Crystal record: Pb5Ge2Si3 (R3m)

This crystal was built from Sn5Ge2Si3 (R3m; itself made from Si by substitution) by replacing Sn by Pb.

Our DFT code relaxed the cell in r2SCAN, with our DFT code's soft PAW datasets, plane waves to 500 eV, Gaussian smearing of 0.1 eV. A copy was also relaxed with PBEsol (our DFT code) and the machine-learned potential PET-OMAD-S.

Computing times, on virtual CPUs of a shared AMD EPYC server
Method | k-points | One run
r2SCAN (our DFT code) | 9×9×9 | 4.6 min on 1 CPU
r2SCAN (VASP) | 9×9×9 | not given
PBEsol (our DFT code) | 9×9×9 | 3.2 min on 1 CPU
MS1 (VASP) | 9×9×9 | not given
LAK (VASP) | 9×9×9 | not given
HSE06 (our DFT code) | 9×9×9 | 2.3 min on 16 CPUs
PET-OMAD-S | n/a | under 1 s on 1 CPU
One run is the wall time to compute the 10-atom cell from scratch, at fixed geometry with those k-points, plus any analysis of its bands, orbitals and charges, which differs between methods.

The cell's proportions changed by 49% as it relaxed. A machine-learned potential finds that this structure, once disturbed, distorts and gains at least 51 meV per atom. The density of states is a broadened average over interpolated bands, and can be 20% or more from the value at the Fermi level itself.

data_Pb5Ge2Si3
_symmetry_space_group_name_H-M 'R3m'
_symmetry_Int_Tables_number 160
_cell_length_a 3.788
_cell_length_b 3.788
_cell_length_c 69.622
_cell_angle_alpha 90
_cell_angle_beta 90
_cell_angle_gamma 120
loop_
_atom_site_label
_atom_site_fract_x
_atom_site_fract_y
_atom_site_fract_z
Si1 0 0 0.9529
Si2 0 0 0.1519
Si3 0 0 0.4959
Ge1 0 0 0.3484
Ge2 0 0 0.6954
Pb1 0 0 0.3087
Pb2 0 0 0.5358
Pb3 0 0 0.9129
Pb4 0 0 0.7364
Pb5 0 0 0.1118

Method | Formation energy (eV/atom) | Volume per atom (Å³) | Density of states at E_F (states/eV per atom) | Highest phonon at Γ (cm⁻¹)
r2SCAN | 0.311 | 28.84 | 0.43 | n/a
PBEsol | 0.314 | 27.65 | 0.45 | 521
PET-OMAD-S | 0.309 | 27.72 | n/a | 485

It has no band gap in r2SCAN. It has none in HSE06 either.

At 0 K, PBEsol finds a vibration that is very soft or unstable. In r2SCAN it is unstable against its elements.